Relaxed structures: PtAu3

Biaxial strain was applied to PtAu3 in the (001) plane. Positive strain is tensile. Indices refer to the conventional cell of the ordered crystal (C2/m). On the cubic axes of the simpler crystal in which Pt and Au aren't told apart, (001) is of the type {311}. The atoms and the rest of the lattice relaxed, so that the only stress is the imposed one.

PtAu3 (C2/m), relaxed in PBEsol (our DFT code):
{"group": "C2/m", "cell": {"a": 9.448, "b": 2.895, "c": 4.9, "beta": 100.71}, "sites": [["Au", "2d", 0, 0.5, 0.5], ["Au", "4i", 0.2474, 0.5, 0.2469], ["Pt", "2a", 0, 0, 0]]}

PtAu3 (C2/m), relaxed in SG4 (VASP):
{"group": "C2/m", "cell": {"a": 9.439, "b": 2.885, "c": 4.897, "beta": 100.66}, "sites": [["Au", "2d", 0, 0.5, 0.5], ["Au", "4i", 0.2474, 0.5, 0.2469], ["Pt", "2a", 0, 0, 0]]}

PtAu3 (C2/m), relaxed in HISS+SOC (our DFT code):
{"group": "C2/m", "cell": {"a": 9.491, "b": 2.944, "c": 4.869, "beta": 101.23}, "sites": [["Au", "2d", 0, 0.5, 0.5], ["Au", "4i", 0.2474, 0.5, 0.2466], ["Pt", "2a", 0, 0, 0]]}

PtAu3 (C2/m), relaxed in HSE06 (our DFT code):
{"group": "C2/m", "cell": {"a": 9.535, "b": 2.963, "c": 4.88, "beta": 101.32}, "sites": [["Au", "2d", 0, 0.5, 0.5], ["Au", "4i", 0.2471, 0.5, 0.2464], ["Pt", "2a", 0, 0, 0]]}

PtAu3 (C2/m), relaxed in optB88-vdW (SIESTA):
{"group": "C2/m", "cell": {"a": 9.648, "b": 2.936, "c": 5.011, "beta": 100.73}, "sites": [["Au", "2d", 0, 0.5, 0.5], ["Au", "4i", 0.2477, 0.5, 0.2473], ["Pt", "2a", 0, 0, 0]]}

PtAu3 (C2/m), -2.4% biaxial strain in the (001) plane, relaxed in r2SCAN (our DFT code):
{"group": "C2/m", "cell": {"a": 9.277, "b": 2.869, "c": 5.108, "beta": 99.19}, "sites": [["Au", "2d", 0, 0.5, 0.5], ["Au", "4i", 0.2474, 0.5, 0.2459], ["Pt", "2a", 0, 0, 0]]}

PtAu3 (C2/m), -2.4% biaxial strain in the (001) plane, relaxed in PBEsol (our DFT code):
{"group": "C2/m", "cell": {"a": 9.221, "b": 2.825, "c": 5.074, "beta": 98.97}, "sites": [["Au", "2d", 0, 0.5, 0.5], ["Au", "4i", 0.2476, 0.5, 0.2464], ["Pt", "2a", 0, 0, 0]]}

PtAu3 (C2/m), -2.4% biaxial strain in the (001) plane, relaxed in SG4 (VASP):
{"group": "C2/m", "cell": {"a": 9.213, "b": 2.816, "c": 5.065, "beta": 98.89}, "sites": [["Au", "2d", 0, 0.5, 0.5], ["Au", "4i", 0.2477, 0.5, 0.2465], ["Pt", "2a", 0, 0, 0]]}

PtAu3 (C2/m), -2.4% biaxial strain in the (001) plane, relaxed in HISS+SOC (our DFT code):
{"group": "C2/m", "cell": {"a": 9.263, "b": 2.875, "c": 5.047, "beta": 99.24}, "sites": [["Au", "2d", 0, 0.5, 0.5], ["Au", "4i", 0.2477, 0.5, 0.2463], ["Pt", "2a", 0, 0, 0]]}

PtAu3 (C2/m), -1.2% biaxial strain in the (001) plane, relaxed in r2SCAN (our DFT code):
{"group": "C2/m", "cell": {"a": 9.391, "b": 2.904, "c": 5.014, "beta": 99.95}, "sites": [["Au", "2d", 0, 0.5, 0.5], ["Au", "4i", 0.2471, 0.5, 0.2461], ["Pt", "2a", 0, 0, 0]]}

PtAu3 (C2/m), -1.2% biaxial strain in the (001) plane, relaxed in PBEsol (our DFT code):
{"group": "C2/m", "cell": {"a": 9.334, "b": 2.86, "c": 4.982, "beta": 99.72}, "sites": [["Au", "2d", 0, 0.5, 0.5], ["Au", "4i", 0.2475, 0.5, 0.2467], ["Pt", "2a", 0, 0, 0]]}

PtAu3 (C2/m), -1.2% biaxial strain in the (001) plane, relaxed in SG4 (VASP):
{"group": "C2/m", "cell": {"a": 9.326, "b": 2.85, "c": 4.978, "beta": 99.65}, "sites": [["Au", "2d", 0, 0.5, 0.5], ["Au", "4i", 0.2475, 0.5, 0.2468], ["Pt", "2a", 0, 0, 0]]}

PtAu3 (C2/m), -1.2% biaxial strain in the (001) plane, relaxed in HISS+SOC (our DFT code):
{"group": "C2/m", "cell": {"a": 9.376, "b": 2.91, "c": 4.952, "beta": 100.18}, "sites": [["Au", "2d", 0, 0.5, 0.5], ["Au", "4i", 0.2476, 0.5, 0.2465], ["Pt", "2a", 0, 0, 0]]}

PtAu3 (C2/m), +1.2% biaxial strain in the (001) plane, relaxed in r2SCAN (our DFT code):
{"group": "C2/m", "cell": {"a": 9.62, "b": 2.975, "c": 4.857, "beta": 102.11}, "sites": [["Au", "2d", 0, 0.5, 0.5], ["Au", "4i", 0.2466, 0.5, 0.2464], ["Pt", "2a", 0, 0, 0]]}

PtAu3 (C2/m), +1.2% biaxial strain in the (001) plane, relaxed in PBEsol (our DFT code):
{"group": "C2/m", "cell": {"a": 9.561, "b": 2.929, "c": 4.832, "beta": 102.08}, "sites": [["Au", "2d", 0, 0.5, 0.5], ["Au", "4i", 0.2472, 0.5, 0.247], ["Pt", "2a", 0, 0, 0]]}

PtAu3 (C2/m), +1.2% biaxial strain in the (001) plane, relaxed in SG4 (VASP):
{"group": "C2/m", "cell": {"a": 9.553, "b": 2.919, "c": 4.83, "beta": 102.01}, "sites": [["Au", "2d", 0, 0.5, 0.5], ["Au", "4i", 0.2473, 0.5, 0.2471], ["Pt", "2a", 0, 0, 0]]}

PtAu3 (C2/m), +1.2% biaxial strain in the (001) plane, relaxed in HISS+SOC (our DFT code):
{"group": "C2/m", "cell": {"a": 9.606, "b": 2.981, "c": 4.806, "beta": 102.68}, "sites": [["Au", "2d", 0, 0.5, 0.5], ["Au", "4i", 0.2472, 0.5, 0.2467], ["Pt", "2a", 0, 0, 0]]}

PtAu3 (C2/m), +2.4% biaxial strain in the (001) plane, relaxed in r2SCAN (our DFT code) (doubtful):
{"group": "C2/m", "cell": {"a": 9.736, "b": 3.01, "c": 4.803, "beta": 103.93}, "sites": [["Au", "2d", 0, 0.5, 0.5], ["Au", "4i", 0.2463, 0.5, 0.2464], ["Pt", "2a", 0, 0, 0]]}

PtAu3 (C2/m), +2.4% biaxial strain in the (001) plane, relaxed in PBEsol (our DFT code):
{"group": "C2/m", "cell": {"a": 9.677, "b": 2.964, "c": 4.778, "beta": 103.98}, "sites": [["Au", "2d", 0, 0.5, 0.5], ["Au", "4i", 0.2471, 0.5, 0.247], ["Pt", "2a", 0, 0, 0]]}

PtAu3 (C2/m), +2.4% biaxial strain in the (001) plane, relaxed in SG4 (VASP):
{"group": "C2/m", "cell": {"a": 9.668, "b": 2.954, "c": 4.776, "beta": 103.85}, "sites": [["Au", "2d", 0, 0.5, 0.5], ["Au", "4i", 0.2472, 0.5, 0.2471], ["Pt", "2a", 0, 0, 0]]}

PtAu3 (C2/m), +2.4% biaxial strain in the (001) plane, relaxed in HISS+SOC (our DFT code):
{"group": "C2/m", "cell": {"a": 9.724, "b": 3.016, "c": 4.758, "beta": 104.66}, "sites": [["Au", "2d", 0, 0.5, 0.5], ["Au", "4i", 0.247, 0.5, 0.2467], ["Pt", "2a", 0, 0, 0]]}

PtAu3 (C2/m), +2.4% biaxial strain in the (001) plane, relaxed in HSE06 (our DFT code):
{"group": "C2/m", "cell": {"a": 9.77, "b": 3.033, "c": 4.774, "beta": 105.0}, "sites": [["Au", "2d", 0, 0.5, 0.5], ["Au", "4i", 0.2466, 0.5, 0.2464], ["Pt", "2a", 0, 0, 0]]}

PtAu3 (C2/m), +2.4% biaxial strain in the (001) plane, relaxed in optB88-vdW (SIESTA):
{"group": "C2/m", "cell": {"a": 9.884, "b": 3.007, "c": 4.886, "beta": 104.42}, "sites": [["Au", "2d", 0, 0.5, 0.5], ["Au", "4i", 0.2473, 0.5, 0.2473], ["Pt", "2a", 0, 0, 0]]}

PtAu3 (C2/m), +2.4% biaxial strain in the (001) plane, other dimensions held, relaxed in r2SCAN (our DFT code):
{"group": "C2/m", "cell": {"a": 9.733, "b": 3.01, "c": 4.931, "beta": 101.06}, "sites": [["Au", "2d", 0, 0.5, 0.5], ["Au", "4i", 0.2454, 0.5, 0.2454], ["Pt", "2a", 0, 0, 0]]}

PtAu3 (C2/m), +2.4% biaxial strain in the (001) plane, other dimensions held, relaxed in PBEsol (our DFT code):
{"group": "C2/m", "cell": {"a": 9.674, "b": 2.964, "c": 4.904, "beta": 100.97}, "sites": [["Au", "2d", 0, 0.5, 0.5], ["Au", "4i", 0.2463, 0.5, 0.2462], ["Pt", "2a", 0, 0, 0]]}

PtAu3 (C2/m), +2.4% biaxial strain in the (001) plane, other dimensions held, relaxed in SG4 (VASP):
{"group": "C2/m", "cell": {"a": 9.666, "b": 2.954, "c": 4.901, "beta": 100.92}, "sites": [["Au", "2d", 0, 0.5, 0.5], ["Au", "4i", 0.2464, 0.5, 0.2463], ["Pt", "2a", 0, 0, 0]]}

PtAu3 (C2/m), +2.4% biaxial strain in the (001) plane, other dimensions held, relaxed in HISS+SOC (our DFT code):
{"group": "C2/m", "cell": {"a": 9.719, "b": 3.016, "c": 4.87, "beta": 101.46}, "sites": [["Au", "2d", 0, 0.5, 0.5], ["Au", "4i", 0.2462, 0.5, 0.2457], ["Pt", "2a", 0, 0, 0]]}
